Relaxed structures: KFe2As2

In KFe2As2, every As atom was replaced by P or Sb. Each began in the structure of KFe2As2, and the atoms and the lattice relaxed within its symmetry.

KFe2P2 (I4/mmm), relaxed in PBEsol (VASP):
{"group": "I4/mmm", "cell": {"a": 3.749, "c": 12.384}, "sites": [["Fe", "4d", 0, 0.5, 0.25], ["K", "2a", 0, 0, 0], ["P", "4e", 0, 0, 0.3377]]}

KFe2Sb2 (I4/mmm), held on the lattice of KFe2As2, spin-polarized, relaxed in PBEsol (VASP):
{"group": "I4/mmm", "cell": {"a": 3.688, "c": 13.859}, "sites": [["Fe", "4d", 0, 0.5, 0.25], ["K", "2a", 0, 0, 0], ["Sb", "4e", 0, 0, 0.369]]}
